Crystal record: CrAgSi (Pnma)

The starting structure is that of NbRhGe (Pnma), with Nb replaced by Cr, Rh replaced by Ag, and Ge replaced by Si.

Method
VASP relaxed the atoms and the lattice in PBE, with PBE PAW potentials (Si, Cr_pv, Ag), a 520 eV cutoff, Gaussian smearing of 0.1 eV and 4×7×4 k-points along the computed cell's own vectors. The spins are collinear and spin–orbit coupling is left out, so no moment has an orbital part. An atom's moment is the part within a sphere round it, so the atoms' moments needn't add up to the cell's. In a test, such moments on V to Ni lay typically 0.2 to 0.4 μB from measured ordered moments. In a test, a search of spin orders like the one below ended with antiparallel spins for three in four known antiferromagnets, and with parallel ones for seven in eight ferromagnets.

Computing times, on virtual CPUs of a shared server
Method | k-points | Work | Runs | Total CPU time
PBE (VASP) | 4×7×4 | 1 cell of 12 atoms, relaxed | 7 | 3.2 h
A total includes any relaxation, mostly from another method's geometry, and further runs for band edges, spin states, other properties or references, whose cells and meshes can differ.

The PBE formation energy is against the pure elements, each relaxed by the same method, and has no fitted corrections. In a test on known compounds, such values lay typically 0.05 eV per atom from measured enthalpies, and over 0.18 in one case of ten.

Structure
The crystal is orthorhombic, Pnma (No. 62), with a = 6.245 Å, b = 3.888 Å, c = 7.647 Å. These and the sites are of the conventional cell, and the computed one has 12 atoms.

Element | Site | Position | Spin moment in PBE (μB)
Si | 4c | 0.2223, 3/4, 0.3703 | −0.14
Cr | 4c | 0.4610, 1/4, 0.1718 | 3.01
Ag | 4c | 0.1453, 3/4, 0.0561 | −0.02

Results
Property | Method and value
Net spin moment of the 12-atom cell | PBE gives 11.89 μB
Formation energy | PBE gives 0.194 eV/atom
Volume | PBE gives 15.47 Å³ per atom

In PBE the state given has parallel spins, and no gap or one of under 0.1 eV. Its spins started with sizes of 3 μB on Cr. The crystal was first relaxed from a start with parallel spins, and two other patterns of signs were then tried at that geometry. The first state is the one given. The nearest other had antiparallel spins that cancel, and lay 56 meV per atom of Cr above it. An order that wasn't tried may lie lower. The relaxation kept the symmetry of the atoms and their starting spins. Any distortions of under 0.02 Å were then averaged out.

As the formation energy is positive, the crystal is unstable against its elements in this method.